Relaxed structures: KLiCrO4

Biaxial strain was applied to KLiCrO4 in the (001) plane. Positive strain is tensile. Indices refer to the conventional cell of the ordered crystal (I-4). The atoms and the rest of the lattice relaxed, so that the only stress is the imposed one.

KLiCrO4 (I-4), relaxed in PBEsol (VASP):
{"group": "I-4", "cell": {"a": 5.527, "c": 7.981}, "sites": [["Cr", "2d", 0, 0.5, 0.75], ["K", "2a", 0, 0, 0], ["Li", "2b", 0, 0, 0.5], ["O", "8g", 0.1023, 0.2778, 0.6324]]}

KLiCrO4 (I-4), relaxed in r2SCAN (VASP):
{"group": "I-4", "cell": {"a": 5.547, "c": 7.946}, "sites": [["Cr", "2d", 0, 0.5, 0.75], ["K", "2a", 0, 0, 0], ["Li", "2b", 0, 0, 0.5], ["O", "8g", 0.1016, 0.2766, 0.6316]]}

KLiCrO4 (I-4), -1% biaxial strain in the (001) plane, relaxed in HSE06 (VASP):
{"group": "I-4", "cell": {"a": 5.501, "c": 8.116}, "sites": [["Cr", "2d", 0, 0.5, 0.75], ["K", "2a", 0, 0, 0], ["Li", "2b", 0, 0, 0.5], ["O", "8g", 0.0974, 0.2776, 0.6351]]}

KLiCrO4 (I-4), -1% biaxial strain in the (001) plane, relaxed in PBEsol (VASP):
{"group": "I-4", "cell": {"a": 5.472, "c": 8.091}, "sites": [["Cr", "2d", 0, 0.5, 0.75], ["K", "2a", 0, 0, 0], ["Li", "2b", 0, 0, 0.5], ["O", "8g", 0.1036, 0.2761, 0.6338]]}

KLiCrO4 (I-4), -1% biaxial strain in the (001) plane, relaxed in r2SCAN (VASP):
{"group": "I-4", "cell": {"a": 5.491, "c": 8.057}, "sites": [["Cr", "2d", 0, 0.5, 0.75], ["K", "2a", 0, 0, 0], ["Li", "2b", 0, 0, 0.5], ["O", "8g", 0.1031, 0.2748, 0.6331]]}

KLiCrO4 (I-4), +1% biaxial strain in the (001) plane, relaxed in HSE06 (VASP):
{"group": "I-4", "cell": {"a": 5.613, "c": 7.911}, "sites": [["Cr", "2d", 0, 0.5, 0.75], ["K", "2a", 0, 0, 0], ["Li", "2b", 0, 0, 0.5], ["O", "8g", 0.0944, 0.2808, 0.6325]]}

KLiCrO4 (I-4), +1% biaxial strain in the (001) plane, relaxed in PBEsol (VASP):
{"group": "I-4", "cell": {"a": 5.583, "c": 7.87}, "sites": [["Cr", "2d", 0, 0.5, 0.75], ["K", "2a", 0, 0, 0], ["Li", "2b", 0, 0, 0.5], ["O", "8g", 0.101, 0.2796, 0.6309]]}

KLiCrO4 (I-4), +1% biaxial strain in the (001) plane, relaxed in r2SCAN (VASP):
{"group": "I-4", "cell": {"a": 5.602, "c": 7.822}, "sites": [["Cr", "2d", 0, 0.5, 0.75], ["K", "2a", 0, 0, 0], ["Li", "2b", 0, 0, 0.5], ["O", "8g", 0.1005, 0.2784, 0.63]]}

KLiCrO4 (I-4), +2% biaxial strain in the (001) plane, relaxed in HSE06 (VASP):
{"group": "I-4", "cell": {"a": 5.668, "c": 7.811}, "sites": [["Cr", "2d", 0, 0.5, 0.75], ["K", "2a", 0, 0, 0], ["Li", "2b", 0, 0, 0.5], ["O", "8g", 0.0925, 0.2823, 0.6312]]}

KLiCrO4 (I-4), +2% biaxial strain in the (001) plane, relaxed in PBEsol (VASP):
{"group": "I-4", "cell": {"a": 5.638, "c": 7.761}, "sites": [["Cr", "2d", 0, 0.5, 0.75], ["K", "2a", 0, 0, 0], ["Li", "2b", 0, 0, 0.5], ["O", "8g", 0.0995, 0.2812, 0.6294]]}

KLiCrO4 (I-4), +2% biaxial strain in the (001) plane, relaxed in r2SCAN (VASP):
{"group": "I-4", "cell": {"a": 5.657, "c": 7.718}, "sites": [["Cr", "2d", 0, 0.5, 0.75], ["K", "2a", 0, 0, 0], ["Li", "2b", 0, 0, 0.5], ["O", "8g", 0.0991, 0.28, 0.6286]]}

KLiCrO4 (I-4), +2% biaxial strain in the (001) plane, other dimensions held, relaxed in HSE06 (VASP):
{"group": "I-4", "cell": {"a": 5.668, "c": 8.014}, "sites": [["Cr", "2d", 0, 0.5, 0.75], ["K", "2a", 0, 0, 0], ["Li", "2b", 0, 0, 0.5], ["O", "8g", 0.0898, 0.2816, 0.6335]]}

KLiCrO4 (I-4), +2% biaxial strain in the (001) plane, other dimensions held, relaxed in PBEsol (VASP):
{"group": "I-4", "cell": {"a": 5.638, "c": 7.981}, "sites": [["Cr", "2d", 0, 0.5, 0.75], ["K", "2a", 0, 0, 0], ["Li", "2b", 0, 0, 0.5], ["O", "8g", 0.0961, 0.2802, 0.632]]}

KLiCrO4 (I-4), +2% biaxial strain in the (001) plane, other dimensions held, relaxed in r2SCAN (VASP):
{"group": "I-4", "cell": {"a": 5.657, "c": 7.949}, "sites": [["Cr", "2d", 0, 0.5, 0.75], ["K", "2a", 0, 0, 0], ["Li", "2b", 0, 0, 0.5], ["O", "8g", 0.0957, 0.2791, 0.6312]]}
